Tetragonal La2Ni2Ga from first principles

The starting structure is a calculated one from the Alexandria database (agm002226014).

Method
Structure relaxed by r2SCAN in our DFT code. Also run on that structure: the hybrid HSE06 (our DFT code). Relaxed separately: PBEsol (our DFT code) and the machine-learned potential PET-OMat-S.

Computing times, on virtual CPUs of a shared AMD EPYC server
Method | k-points | One run
r2SCAN (our DFT code) | 4×4×8 | 61 s on 1 CPU
r2SCAN (VASP) | 4×4×8 | not given
PBEsol (our DFT code) | 4×4×8 | 34 s on 1 CPU
mBEEF (VASP) | 4×4×8 | not given
r2SCAN+rVV10 (our DFT code) | 4×4×8 | 34 s on 1 CPU
HSE06 (our DFT code) | 4×4×8 | 56 s on 6 CPUs
PET-OMat-S | n/a | under 1 s on 1 CPU
PBEsol+DMFT (w2dynamics) | 10×6×6 | not given
One run is the wall time to compute the 10-atom cell from scratch, at fixed geometry with those k-points, plus any analysis of its bands, orbitals and charges, which differs between methods. DMFT's k-points and times are for primitive cells, which can have fewer atoms, and one run covers its bands and all the iterations of its loop.

The properties listed below are for a state with no moment on Ni. HSE06 tends to make a metal's bands too wide and its moments too large, so a GGA is often nearer to measurement. The density of states is a broadened average over interpolated bands, and can be 20% or more from the value at the Fermi level itself.

Structure
data_La2Ni2Ga
_symmetry_space_group_name_H-M 'P4/mbm'
_symmetry_Int_Tables_number 127
_cell_length_a 7.386
_cell_length_b 7.386
_cell_length_c 3.876
_cell_angle_alpha 90
_cell_angle_beta 90
_cell_angle_gamma 90
loop_
_atom_site_label
_atom_site_fract_x
_atom_site_fract_y
_atom_site_fract_z
Ni1 0.1181 0.3819 0.5
Ga1 0 0 0.5
La1 0.315 0.185 0

Properties
Property | Method and value
Formation energy (eV/atom) | r2SCAN gives −0.414, PBEsol gives −0.431, PET-OMat-S gives −0.447
Volume per atom (Å³) | r2SCAN gives 21.14, PBEsol gives 20.24, PET-OMat-S gives 21.24
Density of states at E_F (states/eV per atom) | r2SCAN gives 0.66, HSE06 gives 0.50, PBEsol gives 0.68
Highest phonon at Γ (cm⁻¹) | PBEsol gives 170, PET-OMat-S gives 160

It has no band gap in r2SCAN, and the states at the Fermi level are mainly La d and Ni d. It has none in HSE06 either. Dynamical mean-field theory (PBEsol+DMFT in w2dynamics; U = 8.5 eV and J = 0.93 eV on Ni d; no 4f states) describes the paramagnet at 600 K. Such results depend on U and J. The paramagnet is a Fermi liquid. It has a mass enhancement of 1.2 and no large unscreened d moment.

Stability
At 0 K, PBEsol finds almost no stiffness against one strain.